Relaxed structures: ZnSnAs2

The Zn and Sn atoms of ZnSnAs2 were arranged in different patterns on the sites that they share. All patterns used one cell of 16 atoms with 8 of these sites, and the atoms and the lattice relaxed.

ZnSnAs2 (Fdd2), relaxed in r2SCAN (VASP):
{"group": "Fdd2", "cell": {"a": 8.294, "b": 8.299, "c": 11.757}, "sites": [["As", "16b", 0.0117, 0.2614, 0.625], ["Sn", "8a", 0, 0, 0.7501], ["Zn", "8a", 0, 0, 0.2498]]}

ZnSnAs2 (Fdd2), relaxed in PBEsol (VASP):
{"group": "Fdd2", "cell": {"a": 8.271, "b": 8.28, "c": 11.726}, "sites": [["As", "16b", 0.0128, 0.2626, 0.625], ["Sn", "8a", 0, 0, 0.7501], ["Zn", "8a", 0, 0, 0.2499]]}

ZnSnAs2 (Pmm2), relaxed in r2SCAN (VASP):
{"group": "Pmm2", "cell": {"a": 4.16, "b": 4.163, "c": 5.833}, "sites": [["As", "1b", 0, 0.5, 0.275], ["As", "1c", 0.5, 0, 0.7249], ["Sn", "1a", 0, 0, 0], ["Zn", "1d", 0.5, 0.5, 0.5001]]}

ZnSnAs2 (Pmm2), relaxed in PBEsol (VASP):
{"group": "Pmm2", "cell": {"a": 4.154, "b": 4.16, "c": 5.801}, "sites": [["As", "1b", 0, 0.5, 0.2775], ["As", "1c", 0.5, 0, 0.7222], ["Sn", "1a", 0, 0, 0.0001], ["Zn", "1d", 0.5, 0.5, 0.5002]]}

ZnSnAs2 (Ama2), relaxed in PBEsol (VASP):
{"group": "Ama2", "cell": {"a": 8.286, "b": 8.27, "c": 11.703}, "sites": [["As", "4b", 0.25, 0.0148, 0.3648], ["As", "4b", 0.25, 0.4876, 0.386], ["As", "8c", 0.012, 0.2314, 0.1256], ["Sn", "4a", 0, 0, 0.5069], ["Sn", "4b", 0.25, 0.2347, 0.7514], ["Zn", "4a", 0, 0, 0.9911], ["Zn", "4b", 0.25, 0.2717, 0.2485]]}

ZnSnAs2 (Amm2), relaxed in PBEsol (VASP):
{"group": "Amm2", "cell": {"a": 8.313, "b": 8.282, "c": 11.672}, "sites": [["As", "2a", 0, 0, 0.357], ["As", "2a", 0, 0, 0.8786], ["As", "2b", 0.5, 0, 0.3744], ["As", "2b", 0.5, 0, 0.892], ["As", "8f", 0.2322, 0.2301, 0.1257], ["Sn", "4c", 0.2359, 0, 0.5075], ["Sn", "4e", 0.5, 0.2354, 0.7423], ["Zn", "4c", 0.2402, 0, 0.9889], ["Zn", "4d", 0, 0.2326, 0.7591]]}
